Relaxed structures: In

In pure In, every In atom was replaced by Ag or Sn. Each began in the structure of In, and the atoms and the lattice relaxed within its symmetry.

In (Cmcm), relaxed in BEEF-vdW (VASP):
{"group": "Cmcm", "cell": {"a": 3.662, "b": 5.772, "c": 5.497}, "sites": [["In", "4c", 0, 0.1837, 0.25]]}

In (Cmcm), relaxed in HSE06 (our DFT code):
{"group": "Cmcm", "cell": {"a": 3.481, "b": 5.686, "c": 5.427}, "sites": [["In", "4c", 0, 0.1782, 0.25]]}

In (Cmcm), relaxed in LDA (SIESTA):
{"group": "Cmcm", "cell": {"a": 3.522, "b": 5.459, "c": 5.233}, "sites": [["In", "4c", 0, 0.1875, 0.25]]}

Ag (P63/mmc), relaxed in optB88-vdW (VASP):
{"group": "P6_3/mmc", "cell": {"a": 2.928, "c": 4.757}, "sites": [["Ag", "2c", "1/3", "2/3", 0.25]]}

Ag (P63/mmc), relaxed in LDA (SIESTA):
{"group": "P6_3/mmc", "cell": {"a": 2.841, "c": 4.633}, "sites": [["Ag", "2d", "1/3", "2/3", 0.75]]}

Sn (Fmmm), relaxed in r2SCAN (our DFT code):
{"group": "Fmmm", "cell": {"a": 3.332, "b": 5.643, "c": 5.801}, "sites": [["Sn", "4b", 0, 0, 0.5]]}

Sn (Fmmm), relaxed in PBEsol (our DFT code):
{"group": "Fmmm", "cell": {"a": 3.402, "b": 5.51, "c": 5.611}, "sites": [["Sn", "4b", 0, 0, 0.5]]}

Sn (Fmmm), relaxed in optB88-vdW (VASP):
{"group": "Fmmm", "cell": {"a": 3.386, "b": 5.695, "c": 5.847}, "sites": [["Sn", "4b", 0, 0, 0.5]]}

Sn (Fmmm), relaxed in BEEF-vdW (VASP):
{"group": "Fmmm", "cell": {"a": 3.425, "b": 5.727, "c": 5.872}, "sites": [["Sn", "4b", 0, 0, 0.5]]}

Sn (Fmmm), relaxed in SCAN (VASP):
{"group": "Fmmm", "cell": {"a": 3.325, "b": 5.624, "c": 5.787}, "sites": [["Sn", "4b", 0, 0, 0.5]]}

Sn (Fmmm), relaxed in HSE06 (our DFT code):
{"group": "Fmmm", "cell": {"a": 3.369, "b": 5.618, "c": 5.684}, "sites": [["Sn", "4b", 0, 0, 0.5]]}

Sn (Fmmm), relaxed in LDA (SIESTA):
{"group": "Fmmm", "cell": {"a": 3.324, "b": 5.554, "c": 5.715}, "sites": [["Sn", "4b", 0, 0, 0.5]]}
